Computed properties of Mg4CdBeS3Te3 (Cm)

This crystal was built from Cd5ZnS3Te3 (Cm; itself made from CdS by substitution) by replacing Zn by Be, then replacing 80% of the Cd by Mg in an ordered pattern.

We optimised the atoms and lattice with plane-wave r2SCAN in VASP, keeping the symmetry. We then ran the hybrid HSE06 (VASP) on the result.

Computing times, on virtual CPUs of a shared Intel Xeon server
Method | k-points | One run
r2SCAN (VASP) | 6×6×3 | not given
rSCAN (GPAW) | 6×6×3 | 22 min on 8 CPUs
r2SCAN50 (VASP) | 3×3×2 | not given
HSE06 (VASP) | 3×3×2 | not given
One run is the wall time to compute the 12-atom cell from scratch, at fixed geometry with those k-points, plus any analysis of its bands, orbitals and charges, which differs between methods.

Spin-orbit coupling is left out of the properties listed below, though the crystal holds Te. The formation energy's elemental references include the S8 molecule. Optical values are for the mean permittivity over polarisations, from direct transitions, broadened by 0.1 eV or more, and lack excitons, local fields and phonons. They have a k-mesh of their own (8×8×4), which can leave them a few per cent off. For HSE06 they come from the transitions of r2SCAN, all moved by the difference between the direct gaps, which can jump by a few tenths of an eV where that gap changes its k-point or its bands. The onset of absorption is not the band gap. In tests on known crystals, it was typically 23% too low in PBEsol and 8% too low in r2SCAN, but 9% too high with the hybrid HSE06.

{"space_group": "Cm (No. 8)", "abc_angstrom": [15.855, 4.248, 9.651], "angles": [90, 104.62, 90], "sites": [["S", "2a", 0.9859, 0, 0.3686], ["S", "2a", 0.9425, 0, 0.7224], ["S", "2a", 0.589, 0, 0.0725], ["Be", "2a", 0.0342, 0, 0.594], ["Mg", "2a", 0.4088, 0, 0.2869], ["Cd", "2a", 0.1045, 0, 0.23], ["Mg", "2a", 0.7865, 0, 0.5918], ["Mg", "2a", 0.7091, 0, 0.9563], ["Mg", "2a", 0.4654, 0, 0.8604], ["Te", "2a", 0.2705, 0, 0.4109], ["Te", "2a", 0.6248, 0, 0.6643], ["Te", "2a", 0.3248, 0, 0.9959]]}

Property | r2SCAN | HSE06
Band gap (eV) | 2.32 | 2.72
Formation energy (eV/atom) | −1.091 | n/a
Volume per atom (Å³) | 26.21 | n/a
Onset of strong absorption (10 per μm), in eV | 3.86 | 4.20

In r2SCAN the gap is nearly direct; the valence edge is mainly Te p; the conduction edge is mainly Cd s and S s. r2SCAN50 typically makes a semiconductor's gap 2.2 eV too wide. The hybrid r2SCAN50 in the program VASP disagrees on the band gap, giving 5.06 eV.

Its r2SCAN energy of mixing from Cd5BeS3Te3 and Mg5BeS3Te3 in the Cm structure is +12 meV/atom.